Relaxed structures: MnRh2Ga

Films of MnRh2Ga with (110) faces were cut to different thicknesses. Each has the bulk's composition, and bare surfaces. The in-plane lattice was held at the bulk's, and all atoms relaxed.

The (110) surface of MnRh2Ga (Fm-3m), 4.2 Å film, spin-polarized, relaxed in r2SCAN:
8
Lattice="4.2577 0 0 0 6.0213 0 0 0 15.1101" pbc="T T F"
Mn 2.129 3.011 6.339
Ga 2.129 0 6.493
Rh 0 1.439 6.608
Rh 0 4.583 6.608
Rh 2.129 1.572 8.502
Rh 2.129 4.449 8.502
Ga 0 3.011 8.617
Mn 0 0 8.771

The (110) surface of MnRh2Ga (Fm-3m), 4.2 Å film, spin-polarized, relaxed in PBEsol:
8
Lattice="4.2203 0 0 0 5.9684 0 0 0 15.1101" pbc="T T F"
Ga 2.11 0 6.411
Mn 2.11 2.984 6.404
Rh 0 1.459 6.624
Rh 0 4.51 6.624
Rh 2.11 1.526 8.486
Rh 2.11 4.443 8.486
Mn 0 0 8.706
Ga 0 2.984 8.7

The (110) surface of MnRh2Ga (Fm-3m), 4.2 Å film, spin-polarized, relaxed in r2SCAN+rVV10:
8
Lattice="4.2421 0 0 0 5.9992 0 0 0 15.1101" pbc="T T F"
Mn 2.121 3 6.332
Ga 2.121 0 6.481
Rh 0 1.436 6.613
Rh 0 4.563 6.613
Rh 2.121 1.563 8.497
Rh 2.121 4.436 8.497
Ga 0 3 8.629
Mn 0 0 8.778

The (110) surface of MnRh2Ga (Fm-3m), 6.3 Å film, spin-polarized, relaxed in r2SCAN:
12
Lattice="4.2577 0 0 0 6.0213 0 0 0 17.2203" pbc="T T F"
Mn 2.129 3.011 6.409
Ga 2.129 0 6.479
Rh 0 1.459 6.59
Rh 0 4.563 6.59
Mn 0 0 8.61
Rh 2.129 1.521 8.61
Ga 0 3.011 8.61
Rh 2.129 4.5 8.61
Rh 0 1.459 10.631
Rh 0 4.563 10.631
Ga 2.129 0 10.742
Mn 2.129 3.011 10.811

The (110) surface of MnRh2Ga (Fm-3m), 6.3 Å film, spin-polarized, relaxed in PBEsol:
12
Lattice="4.2203 0 0 0 5.9684 0 0 0 17.2203" pbc="T T F"
Ga 2.11 0 6.427
Mn 2.11 2.984 6.45
Rh 0 1.457 6.623
Rh 0 4.511 6.623
Mn 0 0 8.61
Rh 2.11 1.482 8.61
Ga 0 2.984 8.61
Rh 2.11 4.487 8.61
Rh 0 1.457 10.598
Rh 0 4.511 10.598
Ga 2.11 0 10.793
Mn 2.11 2.984 10.77

The (110) surface of MnRh2Ga (Fm-3m), 6.3 Å film, spin-polarized, relaxed in r2SCAN+rVV10:
12
Lattice="4.2421 0 0 0 5.9992 0 0 0 17.2203" pbc="T T F"
Mn 2.121 3 6.407
Ga 2.121 0 6.476
Rh 0 1.455 6.594
Rh 0 4.544 6.594
Mn 0 0 8.61
Rh 2.121 1.515 8.61
Ga 0 3 8.61
Rh 2.121 4.484 8.61
Rh 0 1.455 10.626
Rh 0 4.544 10.626
Ga 2.121 0 10.744
Mn 2.121 3 10.813

The (110) surface of MnRh2Ga (Fm-3m), 8.4 Å film, spin-polarized, relaxed in r2SCAN:
16
Lattice="4.2577 0 0 0 6.0213 0 0 0 19.3304" pbc="T T F"
Mn 2.129 3.011 6.392
Ga 2.129 0 6.473
Rh 0 1.46 6.559
Rh 0 4.561 6.559
Mn 0 0 8.616
Rh 2.129 1.517 8.599
Ga 0 3.011 8.605
Rh 2.129 4.504 8.599
Ga 2.129 0 10.725
Rh 0 1.493 10.732
Mn 2.129 3.011 10.715
Rh 0 4.528 10.732
Rh 2.129 1.551 12.772
Rh 2.129 4.471 12.772
Mn 0 0 12.938
Ga 0 3.011 12.858

The (110) surface of MnRh2Ga (Fm-3m), 8.4 Å film, spin-polarized, relaxed in PBEsol:
16
Lattice="4.2203 0 0 0 5.9684 0 0 0 19.3304" pbc="T T F"
Ga 2.11 0 6.414
Mn 2.11 2.984 6.434
Rh 0 1.471 6.621
Rh 0 4.497 6.621
Mn 0 0 8.618
Rh 2.11 1.495 8.608
Ga 0 2.984 8.639
Rh 2.11 4.474 8.608
Ga 2.11 0 10.691
Rh 0 1.489 10.722
Mn 2.11 2.984 10.713
Rh 0 4.479 10.722
Rh 2.11 1.513 12.71
Rh 2.11 4.455 12.71
Mn 0 0 12.896
Ga 0 2.984 12.917

The (110) surface of MnRh2Ga (Fm-3m), 8.4 Å film, spin-polarized, relaxed in r2SCAN+rVV10:
16
Lattice="4.2421 0 0 0 5.9992 0 0 0 19.3304" pbc="T T F"
Mn 2.121 3 6.393
Ga 2.121 0 6.467
Rh 0 1.456 6.57
Rh 0 4.543 6.57
Mn 0 0 8.619
Rh 2.121 1.511 8.602
Ga 0 3 8.611
Rh 2.121 4.488 8.602
Ga 2.121 0 10.719
Rh 0 1.488 10.728
Mn 2.121 3 10.711
Rh 0 4.511 10.728
Rh 2.121 1.543 12.76
Rh 2.121 4.456 12.76
Mn 0 0 12.937
Ga 0 3 12.863

The (110) surface of MnRh2Ga (Fm-3m), 10.6 Å film, spin-polarized, relaxed in r2SCAN:
20
Lattice="4.2577 0 0 0 6.0213 0 0 0 21.4405" pbc="T T F"
Mn 2.129 3.011 6.392
Ga 2.129 0 6.467
Rh 0 1.457 6.547
Rh 0 4.565 6.547
Mn 0 0 8.61
Rh 2.129 1.517 8.592
Ga 0 3.011 8.577
Rh 2.129 4.504 8.592
Ga 2.129 0 10.72
Rh 0 1.511 10.72
Mn 2.129 3.011 10.72
Rh 0 4.51 10.72
Mn 0 0 12.83
Rh 2.129 1.517 12.849
Rh 2.129 4.504 12.849
Ga 0 3.011 12.864
Rh 0 1.457 14.894
Rh 0 4.565 14.894
Ga 2.129 0 14.974
Mn 2.129 3.011 15.049

The (110) surface of MnRh2Ga (Fm-3m), 10.6 Å film, spin-polarized, relaxed in PBEsol:
20
Lattice="4.2203 0 0 0 5.9684 0 0 0 21.4405" pbc="T T F"
Ga 2.11 0 6.428
Mn 2.11 2.984 6.447
Rh 0 1.473 6.611
Rh 0 4.496 6.611
Mn 0 0 8.609
Rh 2.11 1.489 8.615
Ga 0 2.984 8.623
Rh 2.11 4.48 8.615
Ga 2.11 0 10.72
Rh 0 1.488 10.72
Mn 2.11 2.984 10.72
Rh 0 4.48 10.72
Mn 0 0 12.832
Rh 2.11 1.489 12.825
Ga 0 2.984 12.817
Rh 2.11 4.48 12.825
Rh 0 1.473 14.829
Rh 0 4.496 14.829
Ga 2.11 0 15.012
Mn 2.11 2.984 14.993

The (110) surface of MnRh2Ga (Fm-3m), 10.6 Å film, spin-polarized, relaxed in r2SCAN+rVV10:
20
Lattice="4.2421 0 0 0 5.9992 0 0 0 21.4405" pbc="T T F"
Mn 2.121 3 6.397
Ga 2.121 0 6.469
Rh 0 1.453 6.56
Rh 0 4.546 6.56
Mn 0 0 8.616
Rh 2.121 1.51 8.598
Ga 0 3 8.585
Rh 2.121 4.489 8.598
Ga 2.121 0 10.72
Rh 0 1.505 10.72
Mn 2.121 3 10.72
Rh 0 4.494 10.72
Mn 0 0 12.824
Rh 2.121 1.51 12.842
Rh 2.121 4.489 12.842
Ga 0 3 12.855
Rh 0 1.453 14.881
Rh 0 4.546 14.881
Ga 2.121 0 14.972
Mn 2.121 3 15.043
